Relaxed structures: Ni3Ge

The outermost plane of Ni on both faces of a (100) film of Ni3Ge was replaced by Cu, Ru or Pd. The film has 20 atoms in its cell. They relaxed, at the in-plane lattice that an earlier step gave it.

A (100) film of Ni3Ge, about 9 Å thick, relaxed in PBEsol:
20
Lattice="6.8081 0 0 0 3.5895 0 0 0 20.1745" pbc="T T F"
Ge 0 1.795 6.473
Ni 1.57 0 6.567
Ni 5.238 0 6.567
Ni 3.404 1.795 6.597
Ge 3.404 0 8.214
Ni 1.676 1.795 8.303
Ni 5.132 1.795 8.303
Ni 0 0 8.398
Ni 1.777 0 10.087
Ni 5.031 0 10.087
Ge 0 1.795 10.087
Ni 3.404 1.795 10.087
Ni 0 0 11.776
Ni 1.676 1.795 11.872
Ni 5.132 1.795 11.872
Ge 3.404 0 11.961
Ni 1.57 0 13.608
Ni 5.238 0 13.608
Ni 3.404 1.795 13.578
Ge 0 1.795 13.701

A (100) film of Ni3Ge, about 9 Å thick, with Cu for the outermost Ni, relaxed in PBEsol:
20
Lattice="6.8081 0 0 0 3.5895 0 0 0 20.2282" pbc="T T F"
Cu 3.404 1.795 6.416
Cu 1.709 0 6.472
Cu 5.099 0 6.472
Ge 0 1.795 6.524
Ni 0 0 8.261
Ni 1.737 1.795 8.298
Ni 5.071 1.795 8.298
Ge 3.404 0 8.404
Ni 1.626 0 10.114
Ni 5.182 0 10.114
Ge 0 1.795 10.114
Ni 3.404 1.795 10.114
Ge 3.404 0 11.824
Ni 1.737 1.795 11.931
Ni 5.071 1.795 11.931
Ni 0 0 11.967
Ge 0 1.795 13.704
Cu 1.709 0 13.756
Cu 5.099 0 13.756
Cu 3.404 1.795 13.812

A (100) film of Ni3Ge, about 9 Å thick, with Ru for the outermost Ni, relaxed in PBEsol:
20
Lattice="6.8081 0 0 0 3.5895 0 0 0 20.2282" pbc="T T F"
Ge 0 1.795 5.957
Ru 3.404 1.795 6.425
Ru 1.612 0 6.459
Ru 5.196 0 6.459
Ni 0 0 8.349
Ge 3.404 0 8.346
Ni 1.666 1.795 8.284
Ni 5.142 1.795 8.284
Ni 1.708 0 10.114
Ni 5.1 0 10.114
Ge 0 1.795 10.114
Ni 3.404 1.795 10.114
Ni 0 0 11.88
Ge 3.404 0 11.882
Ni 1.666 1.795 11.944
Ni 5.142 1.795 11.944
Ru 1.612 0 13.77
Ru 5.196 0 13.77
Ru 3.404 1.795 13.803
Ge 0 1.795 14.271

A (100) film of Ni3Ge, about 9 Å thick, with Pd for the outermost Ni, relaxed in PBEsol:
20
Lattice="6.8081 0 0 0 3.5895 0 0 0 20.2282" pbc="T T F"
Pd 1.52 0 6.289
Pd 5.288 0 6.289
Pd 3.404 1.795 6.389
Ge 0 1.795 6.508
Ge 3.404 0 8.268
Ni 1.693 1.795 8.341
Ni 5.116 1.795 8.341
Ni 0 0 8.382
Ni 1.738 0 10.114
Ni 5.07 0 10.114
Ge 0 1.795 10.114
Ni 3.404 1.795 10.114
Ni 0 0 11.846
Ni 1.693 1.795 11.887
Ni 5.116 1.795 11.887
Ge 3.404 0 11.96
Ge 0 1.795 13.721
Pd 3.404 1.795 13.839
Pd 1.52 0 13.939
Pd 5.288 0 13.939
